Relaxed structures: Ta2O5

One point defect at a time was put into Ta2O5: O vacancy (site 1 of 3); Ta vacancy; H interstitial. The perfect cell has 28 atoms. Its lattice was held, and the atoms relaxed.

A neutral O vacancy (site 1 of 3) in Ta2O5 (Cmmm), 28-atom cell, spin-polarized, relaxed in PBE (VASP):
27
Lattice="7.782 0 0 3.891 6.574 -1.9356 -3.891 0 7.7423" pbc="T T T"
O 9.728 5.242 -1.136
O 4.063 3.337 -0.954
O 7.61 3.337 -0.954
Ta 3.835 5.208 -0.947
Ta 7.838 5.208 -0.947
O 4.008 5.663 0.936
O 7.665 5.663 0.936
O 0.051 0.826 0.967
O 3.84 0.826 0.967
O 1.946 5.198 2.762
O 5.836 1.26 2.856
Ta 0.003 1.379 2.912
O 1.945 1.372 2.925
Ta 3.888 1.379 2.912
O 3.932 3.281 2.945
O 7.741 3.281 2.945
Ta 3.889 5.201 2.931
Ta 7.784 5.201 2.931
O 5.836 5.263 3.009
O -0.018 0.84 4.845
O 3.909 0.84 4.845
O 0.161 5.718 4.857
O 3.73 5.718 4.857
O 1.945 1.264 6.798
Ta 0.001 1.377 6.775
Ta 3.89 1.377 6.775
O -1.945 1.538 6.769

A neutral H interstitial in Ta2O5 (Cmmm), 28-atom cell, relaxed in PBE (VASP):
29
Lattice="7.782 0 0 3.891 6.574 -1.9356 -3.891 0 7.7423" pbc="T T T"
O 5.769 5.082 -1.037
Ta 3.884 5.156 -1.012
Ta 7.655 5.156 -1.012
O 9.66 5.521 -0.753
H 9.66 6.339 -0.142
O 0.007 0.815 0.932
O 3.75 0.815 0.932
O 3.904 5.651 0.93
O 7.635 5.651 0.93
O 5.769 1.1 2.751
Ta -0.047 1.329 2.876
O 1.878 1.346 2.9
Ta 3.804 1.329 2.876
O 3.9 3.225 2.893
O 7.639 3.225 2.893
O 1.878 5.136 2.864
Ta 3.835 5.155 2.868
O 5.769 5.203 2.905
Ta 7.704 5.155 2.868
O -0.077 0.801 4.806
O 3.834 0.801 4.806
O 3.871 5.672 4.824
O 7.667 5.672 4.824
O -2.013 1.25 6.713
Ta -0.079 1.337 6.737
Ta 3.836 1.337 6.737
O -0.211 3.28 6.693
O 3.968 3.28 6.693
O 1.878 1.418 6.775
